Crystal record: CSi3O8 (P3m1)

This crystal was built from GeSi3O8 (P3m1; itself made from SiO2 by substitution) by replacing Ge by C.

The DFT code relaxed the cell in PBEsol, with the DFT code's soft PAW datasets, plane waves to 420 eV, Gaussian smearing of 0.02 eV. That geometry also served for the hybrid HSE06. A copy was also relaxed with the machine-learned potential SevenNet-l3i5.

Computing times, on virtual CPUs of a shared Intel Xeon (Granite Rapids) server
Method | k-points | One run
PBEsol | 6×6×3 | 48 s on 1 CPU
r2SCAN+rVV10 | 6×6×3 | 34 s on 1 CPU
HSE06 | 3×3×2 | 49 s on 1 CPU
SevenNet-l3i5 | n/a | under 1 s on 1 CPU
One run is the wall time to compute the 12-atom cell from scratch, at fixed geometry with those k-points, plus any analysis of its bands, orbitals and charges, which differs between methods.

A machine-learned potential finds that this structure, once disturbed, distorts and gains at least 100 meV per atom. The formation energy's elemental references include diamond-cubic C.

Method | Band gap (eV) | Formation energy (eV/atom) | Volume per atom (Å³) | Harmonic-mean electron mass (m_e)
PBEsol | 5.10 | −2.243 | 15.16 | 0.609
HSE06 | 6.94 | n/a | n/a | n/a
SevenNet-l3i5 | n/a | −2.190 | 15.32 | n/a

In PBEsol the gap is direct; the valence edge is mainly O p; the conduction edge is mainly Si s and O s.

At 0 K, PBEsol finds it unstable, with imaginary vibration at the zone centre (down to 206i cm⁻¹).

data_CSi3O8
_symmetry_space_group_name_H-M 'P3m1'
_symmetry_Int_Tables_number 156
_cell_length_a 5.04
_cell_length_b 5.04
_cell_length_c 8.267
_cell_angle_alpha 90
_cell_angle_beta 90
_cell_angle_gamma 120
loop_
_atom_site_label
_atom_site_fract_x
_atom_site_fract_y
_atom_site_fract_z
O1 0.5004 0.0007 0.0073
O2 0.0296 0.5148 0.4918
O3 0.6667 0.3333 0.7388
O4 0.3333 0.6667 0.2728
Si1 0.6667 0.3333 0.9323
Si2 0.3333 0.6667 0.079
Si3 0.6667 0.3333 0.5438
C1 0.3333 0.6667 0.4361